Crystal record: FeRuRh8Ni2 (Cm)

This crystal was built from RuCo4Ni (Amm2; itself made from Co by substitution) by replacing Co by Rh, then replacing 50% of the Ru by Fe in an ordered pattern.

VASP relaxed the cell in r2SCAN, with PBE PAW potentials (Fe, Ni, Ru_pv, Rh_pv), a 450 eV cutoff, Gaussian smearing of 0.1 eV. A copy was also relaxed with PBEsol (Quantum ESPRESSO) and the machine-learned potential MACE-MPA-0.

Computing times, on virtual CPUs of a shared Intel Xeon server
Method | k-points | One run
r2SCAN (VASP) | 7×7×5 | not given
r2SCAN (GPAW) | 7×7×5 | 32 min on 8 CPUs
PBEsol (Quantum ESPRESSO) | 7×7×5 | not given
MS-PBEl (VASP) | 7×7×5 | not given
MACE-MPA-0 | n/a | under 1 s on 1 CPU
One run is the wall time to compute the 12-atom cell from scratch, at fixed geometry with those k-points, plus any analysis of its bands, orbitals and charges, which differs between methods.

r2SCAN tends to overstate a metal's moments. The spins were started parallel, and another order may lie lower.

data_FeRuRh8Ni2
_symmetry_space_group_name_H-M 'Cm'
_symmetry_Int_Tables_number 8
_cell_length_a 5.361
_cell_length_b 8.544
_cell_length_c 7.077
_cell_angle_alpha 90
_cell_angle_beta 100.89
_cell_angle_gamma 90
loop_
_atom_site_label
_atom_site_fract_x
_atom_site_fract_y
_atom_site_fract_z
Rh1 0.1939 0.2502 0.7738
Rh2 0.971 0 0.8834
Rh3 0.4724 0 0.8871
Rh4 0.3616 0.2501 0.4471
Rh5 0.0285 0.2494 0.114
Ni1 0.6383 0 0.5508
Ni2 0.1355 0 0.5499
Fe1 0.8075 0 0.2313
Ru1 0.3072 0 0.2277

Formation energy (eV/atom): r2SCAN gives 0.015, PBEsol gives 0.035, MACE-MPA-0 gives 0.026
Spin moment per atom (μB): r2SCAN gives 0.68, PBEsol gives 0.44
Volume per atom (Å³): r2SCAN gives 13.26, PBEsol gives 12.96, MACE-MPA-0 gives 13.51
Bulk modulus (GPa): MACE-MPA-0 gives 248

It has no band gap in r2SCAN, and the states at the Fermi level are mainly Rh d.

At 0 K, MACE-MPA-0 finds no imaginary vibration in a supercell of 48 atoms. Its r2SCAN energy of mixing from RuRh4Ni and FeRh4Ni in the Amm2 structure is −6 meV/atom.